FeTi2S3Se (Cm)

The starting structure is that of FeTi2S4 (C2/m), with 1/4 of the S replaced by Se in one ordered arrangement.

Method
The geometry is from PBEsol (VASP, 520 eV cutoff) under symmetry constraints. Values from the machine-learned potential PET-OMat-S follow a separate relaxation.

Computing times, on virtual CPUs of a shared server
Method | k-points | One run
PBEsol (VASP) | 11×7×11 | 2.6 min on 8 CPUs
LAK (VASP) | 11×7×11 | 2.7 min on 16 CPUs
PET-OMat-S | n/a | under 1 s on 1 CPU
One run is the wall time to compute the 7-atom cell from scratch, at fixed geometry with those k-points, plus any analysis of its bands, orbitals and charges, which differs between methods.

A machine-learned potential finds that this structure, once disturbed, distorts and gains at least 7 meV per atom. The density of states is a broadened average over interpolated bands, and can be 20% or more from the value at the Fermi level itself. The properties listed below are for a state with no moment on Fe. The formation energy's elemental references include the S8 molecule.

Properties
Formation energy (eV/atom): PBEsol gives −1.186, PET-OMat-S gives −1.066
Volume per atom (Å³): PBEsol gives 15.13, PET-OMat-S gives 15.95
Bulk modulus (GPa): PET-OMat-S gives 61
Density of states at E_F (states/eV per atom): PBEsol gives 0.56

It has no band gap in PBEsol, and the states at the Fermi level are mainly Ti d and Fe d.

Stability
At 0 K, PET-OMat-S finds no imaginary vibration in a supercell of 14 atoms.

Structure
Monoclinic, Cm (No. 8), with a = 12.320 Å, b = 3.342 Å, c = 5.738 Å, β = 116.3°
S 2a (0.8879, 0, 0.553), 2a (0.3858, 0, 0.041), 2a (0.6174, 0, 0.960)
Ti 2a (0.2576, 0, 0.262), 2a (0.7489, 0, 0.748)
Fe 2a (0.9986, 0, 0.989)
Se 2a (0.1038, 0, 0.448)